Hexagonal Nb3GeO6 from first principles

This crystal was derived from Nb3SnS6 (P6322) by replacing S by O, then replacing Sn by Ge.

VASP relaxed the cell in r2SCAN, with PBE PAW potentials (O, Ge_d, Nb_sv), a 520 eV cutoff, Gaussian smearing of 0.1 eV. A copy was also relaxed with the machine-learned potential MACE-MPA-0.

Computing times, on virtual CPUs of a shared Intel Xeon server
Method | k-points | One run
r2SCAN (VASP) | 7×7×3 | 3.6 min on 4 CPUs
HSE06 (VASP) | 4×4×2 | 35 min on 16 CPUs
MACE-MPA-0 | n/a | 1 s on 1 CPU
One run is the wall time to compute the 20-atom cell from scratch, at fixed geometry with those k-points, plus any analysis of its bands, orbitals and charges, which differs between methods.

The density of states is a broadened average over interpolated bands, and can be 20% or more from the value at the Fermi level itself.

The crystal is hexagonal, P6322 (No. 182), with a = 5.085 Å, c = 11.771 Å. Its sites are O 12i (0.0148, 0.3439, 0.3941); Nb 2a (0, 0, 0), 4f (2/3, 1/3, 0.0078); Ge 2c (1/3, 2/3, 1/4).

Property | Method and value
Formation energy (eV/atom) | r2SCAN gives −2.288
Volume per atom (Å³) | r2SCAN gives 13.18, MACE-MPA-0 gives 13.88
Bulk modulus (GPa) | MACE-MPA-0 gives 173
Density of states within 0.4 eV of E_F (states/eV per atom) | r2SCAN gives 0.44

It has no band gap in r2SCAN, and the states at the Fermi level are mainly Nb d.

At 0 K, MACE-MPA-0 finds a vibration that is very soft or unstable.